Relaxed structures: YScIn2N4

In YScIn2N4, every In atom was replaced by Al or Ga. Each began in the structure of YScIn2N4, and the atoms and the lattice relaxed within its symmetry.

YScIn2N4 (R-3m), relaxed in LDA (CP2K):
{"group": "R-3m", "cell": {"a": 3.31, "c": 31.252}, "sites": [["In", "6c", 0, 0, 0.2522], ["N", "6c", 0, 0, 0.1237], ["N", "6c", 0, 0, 0.3715], ["Sc", "3a", 0, 0, 0], ["Y", "3b", 0, 0, 0.5]]}

YScAl2N4 (R-3m), relaxed in r2SCAN (VASP):
{"group": "R-3m", "cell": {"a": 3.119, "c": 30.23}, "sites": [["Al", "6c", 0, 0, 0.2526], ["N", "6c", 0, 0, 0.1176], ["N", "6c", 0, 0, 0.3769], ["Sc", "3a", 0, 0, 0], ["Y", "3b", 0, 0, 0.5]]}

YScAl2N4 (R-3m), relaxed in LDA (CP2K):
{"group": "R-3m", "cell": {"a": 3.085, "c": 29.786}, "sites": [["Al", "6c", 0, 0, 0.2527], ["N", "6c", 0, 0, 0.1177], ["N", "6c", 0, 0, 0.3765], ["Sc", "3a", 0, 0, 0], ["Y", "3b", 0, 0, 0.5]]}

YScGa2N4 (R-3m), relaxed in PBEsol (VASP):
{"group": "R-3m", "cell": {"a": 3.192, "c": 30.042}, "sites": [["Ga", "6c", 0, 0, 0.2524], ["N", "6c", 0, 0, 0.1196], ["N", "6c", 0, 0, 0.3751], ["Sc", "3a", 0, 0, 0], ["Y", "3b", 0, 0, 0.5]]}

YScGa2N4 (R-3m), relaxed in r2SCAN (VASP):
{"group": "R-3m", "cell": {"a": 3.201, "c": 30.275}, "sites": [["Ga", "6c", 0, 0, 0.2525], ["N", "6c", 0, 0, 0.1194], ["N", "6c", 0, 0, 0.3753], ["Sc", "3a", 0, 0, 0], ["Y", "3b", 0, 0, 0.5]]}

YScGa2N4 (R-3m), relaxed in LDA (CP2K):
{"group": "R-3m", "cell": {"a": 3.171, "c": 29.777}, "sites": [["Ga", "6c", 0, 0, 0.2525], ["N", "6c", 0, 0, 0.1196], ["N", "6c", 0, 0, 0.3749], ["Sc", "3a", 0, 0, 0], ["Y", "3b", 0, 0, 0.5]]}

YScGa2N4 (R-3m), held on the lattice of YScIn2N4, relaxed in PBEsol (VASP):
{"group": "R-3m", "cell": {"a": 3.331, "c": 31.546}, "sites": [["Ga", "6c", 0, 0, 0.2521], ["N", "6c", 0, 0, 0.1206], ["N", "6c", 0, 0, 0.3748], ["Sc", "3a", 0, 0, 0], ["Y", "3b", 0, 0, 0.5]]}

YScGa2N4 (R-3m), held on the lattice of YScIn2N4, relaxed in r2SCAN (VASP):
{"group": "R-3m", "cell": {"a": 3.344, "c": 31.827}, "sites": [["Ga", "6c", 0, 0, 0.252], ["N", "6c", 0, 0, 0.1205], ["N", "6c", 0, 0, 0.3751], ["Sc", "3a", 0, 0, 0], ["Y", "3b", 0, 0, 0.5]]}

YScGa2N4 (R-3m), held on the lattice of YScIn2N4, relaxed in LDA (CP2K):
{"group": "R-3m", "cell": {"a": 3.31, "c": 31.253}, "sites": [["Ga", "6c", 0, 0, 0.2522], ["N", "6c", 0, 0, 0.1207], ["N", "6c", 0, 0, 0.3746], ["Sc", "3a", 0, 0, 0], ["Y", "3b", 0, 0, 0.5]]}
